Relaxed structures: Zr2NbMoN4

In Zr2NbMoN4, every Mo atom was replaced by V, Ru or Ta. Each began in the structure of Zr2NbMoN4, and the atoms and the lattice relaxed within its symmetry.

Zr2NbMoN4 (Pmm2), relaxed in PBEsol (our DFT code):
{"group": "Pmm2", "cell": {"a": 3.023, "b": 5.496, "c": 5.243}, "sites": [["Mo", "1b", 0, 0.5, 0.6662], ["N", "2g", 0, 0.2525, 0.9974], ["N", "2h", 0.5, 0.2537, 0.5031], ["Nb", "1a", 0, 0, 0.3327], ["Zr", "1c", 0.5, 0, 0.8311], ["Zr", "1d", 0.5, 0.5, 0.169]]}

Zr2NbMoN4 (Pmm2), relaxed in AM05 (VASP):
{"group": "Pmm2", "cell": {"a": 3.022, "b": 5.497, "c": 5.244}, "sites": [["Mo", "1b", 0, 0.5, 0.6663], ["N", "2g", 0, 0.2535, 0.9954], ["N", "2h", 0.5, 0.2557, 0.505], ["Nb", "1a", 0, 0, 0.333], ["Zr", "1c", 0.5, 0, 0.8311], ["Zr", "1d", 0.5, 0.5, 0.1688]]}

Zr2NbMoN4 (Pmm2), relaxed in MS-PBEl (VASP):
{"group": "Pmm2", "cell": {"a": 3.044, "b": 5.552, "c": 5.281}, "sites": [["Mo", "1b", 0, 0.5, 0.6654], ["N", "2g", 0, 0.2523, 0.9981], ["N", "2h", 0.5, 0.2533, 0.5024], ["Nb", "1a", 0, 0, 0.3332], ["Zr", "1c", 0.5, 0, 0.8309], ["Zr", "1d", 0.5, 0.5, 0.1694]]}

Zr2NbMoN4 (Pmm2), relaxed in r2SCAN+rVV10 (VASP):
{"group": "Pmm2", "cell": {"a": 3.039, "b": 5.568, "c": 5.273}, "sites": [["Mo", "1b", 0, 0.5, 0.6649], ["N", "2g", 0, 0.2536, 0.9958], ["N", "2h", 0.5, 0.256, 0.5047], ["Nb", "1a", 0, 0, 0.3339], ["Zr", "1c", 0.5, 0, 0.8312], ["Zr", "1d", 0.5, 0.5, 0.1689]]}

Zr2NbMoN4 (Pmm2), relaxed in HSE06 (our DFT code):
{"group": "Pmm2", "cell": {"a": 3.024, "b": 5.519, "c": 5.242}, "sites": [["Mo", "1b", 0, 0.5, 0.6645], ["N", "2g", 0, 0.2524, 0.9978], ["N", "2h", 0.5, 0.254, 0.5024], ["Nb", "1a", 0, 0, 0.3341], ["Zr", "1c", 0.5, 0, 0.8315], ["Zr", "1d", 0.5, 0.5, 0.1695]]}

Zr2NbVN4 (Pmm2), relaxed in PBEsol (our DFT code):
{"group": "Pmm2", "cell": {"a": 3.024, "b": 5.393, "c": 5.231}, "sites": [["N", "2g", 0, 0.2535, 0.996], ["N", "2h", 0.5, 0.2555, 0.5046], ["Nb", "1a", 0, 0, 0.3353], ["V", "1b", 0, 0.5, 0.6641], ["Zr", "1c", 0.5, 0, 0.8317], ["Zr", "1d", 0.5, 0.5, 0.1677]]}

Zr2NbVN4 (Pmm2), relaxed in r2SCAN+rVV10 (VASP):
{"group": "Pmm2", "cell": {"a": 3.045, "b": 5.453, "c": 5.264}, "sites": [["N", "2g", 0, 0.2542, 0.9955], ["N", "2h", 0.5, 0.2567, 0.5055], ["Nb", "1a", 0, 0, 0.3367], ["V", "1b", 0, 0.5, 0.6615], ["Zr", "1c", 0.5, 0, 0.832], ["Zr", "1d", 0.5, 0.5, 0.1677]]}

Zr2NbVN4 (Pmm2), relaxed in HSE06 (our DFT code):
{"group": "Pmm2", "cell": {"a": 3.031, "b": 5.409, "c": 5.244}, "sites": [["N", "2g", 0, 0.2518, 0.9999], ["N", "2h", 0.5, 0.2537, 0.5026], ["Nb", "1a", 0, 0, 0.338], ["V", "1b", 0, 0.5, 0.6564], ["Zr", "1c", 0.5, 0, 0.8325], ["Zr", "1d", 0.5, 0.5, 0.1682]]}

Zr2NbRuN4 (Pmm2), relaxed in PBEsol (our DFT code):
{"group": "Pmm2", "cell": {"a": 3.071, "b": 5.374, "c": 5.498}, "sites": [["N", "2g", 0, 0.2372, 0.0313], ["N", "2h", 0.5, 0.243, 0.5079], ["Nb", "1a", 0, 0, 0.3495], ["Ru", "1b", 0, 0.5, 0.5707], ["Zr", "1c", 0.5, 0, 0.8465], ["Zr", "1d", 0.5, 0.5, 0.1549]]}

Zr2NbRuN4 (Pmm2), relaxed in r2SCAN+rVV10 (VASP):
{"group": "Pmm2", "cell": {"a": 3.092, "b": 5.445, "c": 5.53}, "sites": [["N", "2g", 0, 0.2388, 0.0282], ["N", "2h", 0.5, 0.2416, 0.5112], ["Nb", "1a", 0, 0, 0.351], ["Ru", "1b", 0, 0.5, 0.5664], ["Zr", "1c", 0.5, 0, 0.8483], ["Zr", "1d", 0.5, 0.5, 0.1555]]}

Zr2NbRuN4 (Pmm2), relaxed in HSE06 (our DFT code):
{"group": "Pmm2", "cell": {"a": 3.086, "b": 5.392, "c": 5.515}, "sites": [["N", "2g", 0, 0.2346, 0.036], ["N", "2h", 0.5, 0.2385, 0.5047], ["Nb", "1a", 0, 0, 0.3554], ["Ru", "1b", 0, 0.5, 0.5628], ["Zr", "1c", 0.5, 0, 0.8423], ["Zr", "1d", 0.5, 0.5, 0.1582]]}

Zr2NbTaN4 (Pmm2), relaxed in r2SCAN (our DFT code):
{"group": "Pmm2", "cell": {"a": 3.068, "b": 5.535, "c": 5.323}, "sites": [["N", "2g", 0, 0.2512, 0.9962], ["N", "2h", 0.5, 0.2531, 0.503], ["Nb", "1a", 0, 0, 0.3333], ["Ta", "1b", 0, 0.5, 0.6688], ["Zr", "1c", 0.5, 0, 0.8319], ["Zr", "1d", 0.5, 0.5, 0.1675]]}

Zr2NbTaN4 (Pmm2), relaxed in PBEsol (our DFT code):
{"group": "Pmm2", "cell": {"a": 3.051, "b": 5.48, "c": 5.293}, "sites": [["N", "2g", 0, 0.2509, 0.997], ["N", "2h", 0.5, 0.2524, 0.5024], ["Nb", "1a", 0, 0, 0.3324], ["Ta", "1b", 0, 0.5, 0.6691], ["Zr", "1c", 0.5, 0, 0.8321], ["Zr", "1d", 0.5, 0.5, 0.1676]]}

Zr2NbTaN4 (Pmm2), relaxed in AM05 (VASP):
{"group": "Pmm2", "cell": {"a": 3.053, "b": 5.481, "c": 5.296}, "sites": [["N", "2g", 0, 0.2515, 0.9956], ["N", "2h", 0.5, 0.2539, 0.5037], ["Nb", "1a", 0, 0, 0.3325], ["Ta", "1b", 0, 0.5, 0.6694], ["Zr", "1c", 0.5, 0, 0.8319], ["Zr", "1d", 0.5, 0.5, 0.1676]]}

Zr2NbTaN4 (Pmm2), relaxed in MS-PBEl (VASP):
{"group": "Pmm2", "cell": {"a": 3.07, "b": 5.53, "c": 5.325}, "sites": [["N", "2g", 0, 0.251, 0.9965], ["N", "2h", 0.5, 0.2528, 0.5027], ["Nb", "1a", 0, 0, 0.3332], ["Ta", "1b", 0, 0.5, 0.6688], ["Zr", "1c", 0.5, 0, 0.8319], ["Zr", "1d", 0.5, 0.5, 0.1676]]}

Zr2NbTaN4 (Pmm2), relaxed in r2SCAN+rVV10 (VASP):
{"group": "Pmm2", "cell": {"a": 3.069, "b": 5.542, "c": 5.325}, "sites": [["N", "2g", 0, 0.2518, 0.9949], ["N", "2h", 0.5, 0.2545, 0.5042], ["Nb", "1a", 0, 0, 0.3335], ["Ta", "1b", 0, 0.5, 0.669], ["Zr", "1c", 0.5, 0, 0.8317], ["Zr", "1d", 0.5, 0.5, 0.1676]]}

Zr2NbTaN4 (Pmm2), relaxed in HSE06 (our DFT code):
{"group": "Pmm2", "cell": {"a": 3.056, "b": 5.491, "c": 5.301}, "sites": [["N", "2g", 0, 0.2508, 0.9968], ["N", "2h", 0.5, 0.2524, 0.5025], ["Nb", "1a", 0, 0, 0.334], ["Ta", "1b", 0, 0.5, 0.6679], ["Zr", "1c", 0.5, 0, 0.8326], ["Zr", "1d", 0.5, 0.5, 0.167]]}
